Relaxed structures: ScZnInO4

In ScZnInO4, one Zn atom in 4 was replaced by B, Al or Ga. All runs used one cell of 28 atoms, in which the atoms and the lattice relaxed.

ScZnInO4 (R3m), relaxed in r2SCAN (VASP):
{"group": "R3m", "cell": {"a": 3.412, "c": 26.45}, "sites": [["In", "3a", 0, 0, 0.9997], ["O", "3a", 0, 0, 0.1323], ["O", "3a", 0, 0, 0.2928], ["O", "3a", 0, 0, 0.7044], ["O", "3a", 0, 0, 0.8787], ["Sc", "3a", 0, 0, 0.2132], ["Zn", "3a", 0, 0, 0.7789]]}

B substituting for Zn in ScZnInO4 (R3m), 1 in 4, spin-polarized, relaxed in r2SCAN (VASP):
{"group": "R3", "cell": {"a": 6.922, "c": 25.546}, "sites": [["B", "3a", 0, 0, 0.7794], ["In", "3a", 0, 0, 0.9942], ["In", "9b", 0.1653, 0.8298, 0.3373], ["O", "3a", 0, 0, 0.1309], ["O", "3a", 0, 0, 0.2927], ["O", "3a", 0, 0, 0.7197], ["O", "3a", 0, 0, 0.8962], ["O", "9b", 0.0014, 0.4986, 0.7056], ["O", "9b", 0.0239, 0.512, 0.2952], ["O", "9b", 0.1681, 0.3382, 0.2035], ["O", "9b", 0.1967, 0.4336, 0.4667], ["Sc", "3a", 0, 0, 0.2136], ["Sc", "9b", 0.167, 0.8295, 0.5467], ["Zn", "9b", 0.0368, 0.4421, 0.7772]]}

B substituting for Zn in ScZnInO4 (R3m), 1 in 4, spin-polarized, relaxed in PBEsol (VASP):
{"group": "R3", "cell": {"a": 6.898, "c": 25.519}, "sites": [["B", "3a", 0, 0, 0.2206], ["In", "3a", 0, 0, 0.0058], ["In", "9b", 0.0022, 0.5034, 0.9962], ["O", "3a", 0, 0, 0.1048], ["O", "3a", 0, 0, 0.2805], ["O", "3a", 0, 0, 0.7072], ["O", "3a", 0, 0, 0.8686], ["O", "9b", 0.0046, 0.5011, 0.1295], ["O", "9b", 0.0983, 0.2338, 0.1999], ["O", "9b", 0.1655, 0.3349, 0.6276], ["O", "9b", 0.1777, 0.8219, 0.0384], ["Sc", "3a", 0, 0, 0.7861], ["Sc", "9b", 0.004, 0.5039, 0.7869], ["Zn", "9b", 0.1085, 0.3702, 0.556]]}

Al substituting for Zn in ScZnInO4 (R3m), 1 in 4, spin-polarized, relaxed in r2SCAN (VASP):
{"group": "R3m", "cell": {"a": 6.832, "c": 26.342}, "sites": [["Al", "3a", 0, 0, 0.2216], ["In", "3a", 0, 0, 0.9994], ["In", "9b", 0.1674, 0.3349, 0.3324], ["O", "3a", 0, 0, 0.1192], ["O", "3a", 0, 0, 0.2899], ["O", "3a", 0, 0, 0.7086], ["O", "3a", 0, 0, 0.8685], ["O", "9b", 0.0021, 0.5011, 0.2946], ["O", "9b", 0.0029, 0.5014, 0.1265], ["O", "9b", 0.0358, 0.5179, 0.8694], ["O", "9b", 0.1702, 0.3405, 0.0399], ["Sc", "3a", 0, 0, 0.7874], ["Sc", "9b", 0.0005, 0.5003, 0.7854], ["Zn", "9b", 0.1692, 0.3384, 0.5536]]}

Al substituting for Zn in ScZnInO4 (R3m), 1 in 4, spin-polarized, relaxed in PBEsol (VASP):
{"group": "R3m", "cell": {"a": 6.81, "c": 26.326}, "sites": [["Al", "3a", 0, 0, 0.7788], ["In", "3a", 0, 0, 0.0007], ["In", "9b", 0.0016, 0.5008, 0.0007], ["O", "3a", 0, 0, 0.1319], ["O", "3a", 0, 0, 0.2911], ["O", "3a", 0, 0, 0.71], ["O", "3a", 0, 0, 0.8795], ["O", "9b", 0.0059, 0.503, 0.293], ["O", "9b", 0.1677, 0.3354, 0.0387], ["O", "9b", 0.1681, 0.3362, 0.2075], ["O", "9b", 0.1831, 0.3662, 0.4642], ["Sc", "3a", 0, 0, 0.2127], ["Sc", "9b", 0.1668, 0.3337, 0.548], ["Zn", "9b", 0.0042, 0.5021, 0.7797]]}

Ga substituting for Zn in ScZnInO4 (R3m), 1 in 4, spin-polarized, relaxed in r2SCAN (VASP):
{"group": "R3m", "cell": {"a": 6.839, "c": 26.546}, "sites": [["Ga", "3a", 0, 0, 0.7786], ["In", "3a", 0, 0, 0.0007], ["In", "9b", 0.0027, 0.5013, 0.0001], ["O", "3a", 0, 0, 0.1321], ["O", "3a", 0, 0, 0.2913], ["O", "3a", 0, 0, 0.7076], ["O", "3a", 0, 0, 0.8793], ["O", "9b", 0.0042, 0.5021, 0.2931], ["O", "9b", 0.1674, 0.3349, 0.0383], ["O", "9b", 0.1678, 0.3355, 0.2089], ["O", "9b", 0.1771, 0.3541, 0.4647], ["Sc", "3a", 0, 0, 0.2127], ["Sc", "9b", 0.1667, 0.3334, 0.5485], ["Zn", "9b", 0.0046, 0.5023, 0.779]]}

Ga substituting for Zn in ScZnInO4 (R3m), 1 in 4, spin-polarized, relaxed in PBEsol (VASP):
{"group": "R3m", "cell": {"a": 6.814, "c": 26.531}, "sites": [["Ga", "3a", 0, 0, 0.2213], ["In", "3a", 0, 0, 0.9994], ["In", "9b", 0.168, 0.336, 0.3334], ["O", "3a", 0, 0, 0.121], ["O", "3a", 0, 0, 0.2925], ["O", "3a", 0, 0, 0.7089], ["O", "3a", 0, 0, 0.8677], ["O", "9b", 0.0015, 0.5008, 0.2951], ["O", "9b", 0.0022, 0.5011, 0.124], ["O", "9b", 0.0196, 0.5098, 0.8684], ["O", "9b", 0.1685, 0.337, 0.0405], ["Sc", "3a", 0, 0, 0.7874], ["Sc", "9b", 0, 0.5, 0.7848], ["Zn", "9b", 0.1687, 0.3374, 0.5544]]}
